Relaxed structures: TaCoAl5

In TaCoAl5, one Co atom in 4 was replaced by Ru or Pd. All runs used one cell of 28 atoms, in which the atoms and the lattice relaxed.

TaCoAl5 (P4/mmm), relaxed in SG4 (VASP):
{"group": "P4/mmm", "cell": {"a": 4.039, "c": 6.483}, "sites": [["Al", "1c", 0.5, 0.5, 0], ["Al", "4i", 0, 0.5, 0.2999], ["Co", "1b", 0, 0, 0.5], ["Ta", "1a", 0, 0, 0]]}

TaCoAl5 (P4/mmm), relaxed in r2SCAN+rVV10 (our DFT code):
{"group": "P4/mmm", "cell": {"a": 4.034, "c": 6.482}, "sites": [["Al", "1c", 0.5, 0.5, 0], ["Al", "4i", 0, 0.5, 0.3005], ["Co", "1b", 0, 0, 0.5], ["Ta", "1a", 0, 0, 0]]}

TaCoAl5 (P4/mmm), relaxed in HSE06 (our DFT code):
{"group": "P4/mmm", "cell": {"a": 4.032, "c": 6.493}, "sites": [["Al", "1c", 0.5, 0.5, 0], ["Al", "4i", 0, 0.5, 0.3017], ["Co", "1b", 0, 0, 0.5], ["Ta", "1a", 0, 0, 0]]}

Ru substituting for Co in TaCoAl5 (P4/mmm), 1 in 4, relaxed in r2SCAN (our DFT code):
{"group": "I4/mmm", "cell": {"a": 8.123, "c": 13.055}, "sites": [["Al", "8f", 0.25, 0.25, 0.25], ["Al", "16n", 0, 0.2496, 0.4005], ["Al", "16n", 0, 0.2547, 0.1017], ["Co", "2b", 0, 0, 0.5], ["Co", "4c", 0, 0.5, 0], ["Ru", "2a", 0, 0, 0], ["Ta", "4d", 0, 0.5, 0.25], ["Ta", "4e", 0, 0, 0.2507]]}

Ru substituting for Co in TaCoAl5 (P4/mmm), 1 in 4, relaxed in PBEsol (our DFT code):
{"group": "I4/mmm", "cell": {"a": 8.117, "c": 13.024}, "sites": [["Al", "8f", 0.25, 0.25, 0.25], ["Al", "16n", 0, 0.2495, 0.4001], ["Al", "16n", 0, 0.2547, 0.1021], ["Co", "2b", 0, 0, 0.5], ["Co", "4c", 0, 0.5, 0], ["Ru", "2a", 0, 0, 0], ["Ta", "4d", 0, 0.5, 0.25], ["Ta", "4e", 0, 0, 0.2507]]}

Ru substituting for Co in TaCoAl5 (P4/mmm), 1 in 4, relaxed in SG4 (VASP):
{"group": "I4/mmm", "cell": {"a": 8.118, "c": 13.032}, "sites": [["Al", "8f", 0.25, 0.25, 0.25], ["Al", "16n", 0, 0.2495, 0.4001], ["Al", "16n", 0, 0.2547, 0.102], ["Co", "2b", 0, 0, 0.5], ["Co", "4c", 0, 0.5, 0], ["Ru", "2a", 0, 0, 0], ["Ta", "4d", 0, 0.5, 0.25], ["Ta", "4e", 0, 0, 0.2506]]}

Ru substituting for Co in TaCoAl5 (P4/mmm), 1 in 4, relaxed in r2SCAN+rVV10 (our DFT code):
{"group": "I4/mmm", "cell": {"a": 8.108, "c": 13.037}, "sites": [["Al", "8f", 0.25, 0.25, 0.25], ["Al", "16n", 0, 0.2496, 0.4005], ["Al", "16n", 0, 0.2548, 0.1018], ["Co", "2b", 0, 0, 0.5], ["Co", "4c", 0, 0.5, 0], ["Ru", "2a", 0, 0, 0], ["Ta", "4d", 0, 0.5, 0.25], ["Ta", "4e", 0, 0, 0.2507]]}

Ru substituting for Co in TaCoAl5 (P4/mmm), 1 in 4, relaxed in HSE06 (our DFT code):
{"group": "I4/mmm", "cell": {"a": 8.101, "c": 13.074}, "sites": [["Al", "8f", 0.25, 0.25, 0.25], ["Al", "16n", 0, 0.2496, 0.4013], ["Al", "16n", 0, 0.2548, 0.101], ["Co", "2b", 0, 0, 0.5], ["Co", "4c", 0, 0.5, 0], ["Ru", "2a", 0, 0, 0], ["Ta", "4d", 0, 0.5, 0.25], ["Ta", "4e", 0, 0, 0.251]]}

Pd substituting for Co in TaCoAl5 (P4/mmm), 1 in 4, relaxed in r2SCAN (our DFT code):
{"group": "I4/mmm", "cell": {"a": 8.16, "c": 12.995}, "sites": [["Al", "8f", 0.25, 0.25, 0.25], ["Al", "16n", 0, 0.2489, 0.4], ["Al", "16n", 0, 0.2585, 0.1035], ["Co", "2b", 0, 0, 0.5], ["Co", "4c", 0, 0.5, 0], ["Pd", "2a", 0, 0, 0], ["Ta", "4d", 0, 0.5, 0.25], ["Ta", "4e", 0, 0, 0.2495]]}

Pd substituting for Co in TaCoAl5 (P4/mmm), 1 in 4, relaxed in PBEsol (our DFT code):
{"group": "I4/mmm", "cell": {"a": 8.152, "c": 12.973}, "sites": [["Al", "8f", 0.25, 0.25, 0.25], ["Al", "16n", 0, 0.2489, 0.3997], ["Al", "16n", 0, 0.2582, 0.1037], ["Co", "2b", 0, 0, 0.5], ["Co", "4c", 0, 0.5, 0], ["Pd", "2a", 0, 0, 0], ["Ta", "4d", 0, 0.5, 0.25], ["Ta", "4e", 0, 0, 0.2495]]}

Pd substituting for Co in TaCoAl5 (P4/mmm), 1 in 4, relaxed in SG4 (VASP):
{"group": "I4/mmm", "cell": {"a": 8.152, "c": 12.981}, "sites": [["Al", "8f", 0.25, 0.25, 0.25], ["Al", "16n", 0, 0.249, 0.3997], ["Al", "16n", 0, 0.2581, 0.1036], ["Co", "2b", 0, 0, 0.5], ["Co", "4c", 0, 0.5, 0], ["Pd", "2a", 0, 0, 0], ["Ta", "4d", 0, 0.5, 0.25], ["Ta", "4e", 0, 0, 0.2495]]}

Pd substituting for Co in TaCoAl5 (P4/mmm), 1 in 4, relaxed in r2SCAN+rVV10 (our DFT code):
{"group": "I4/mmm", "cell": {"a": 8.145, "c": 12.977}, "sites": [["Al", "8f", 0.25, 0.25, 0.25], ["Al", "16n", 0, 0.2489, 0.4], ["Al", "16n", 0, 0.2584, 0.1035], ["Co", "2b", 0, 0, 0.5], ["Co", "4c", 0, 0.5, 0], ["Pd", "2a", 0, 0, 0], ["Ta", "4d", 0, 0.5, 0.25], ["Ta", "4e", 0, 0, 0.2494]]}

Pd substituting for Co in TaCoAl5 (P4/mmm), 1 in 4, relaxed in HSE06 (our DFT code):
{"group": "I4/mmm", "cell": {"a": 8.151, "c": 12.985}, "sites": [["Al", "8f", 0.25, 0.25, 0.25], ["Al", "16n", 0, 0.2487, 0.4005], ["Al", "16n", 0, 0.2589, 0.103], ["Co", "2b", 0, 0, 0.5], ["Co", "4c", 0, 0.5, 0], ["Pd", "2a", 0, 0, 0], ["Ta", "4d", 0, 0.5, 0.25], ["Ta", "4e", 0, 0, 0.2496]]}
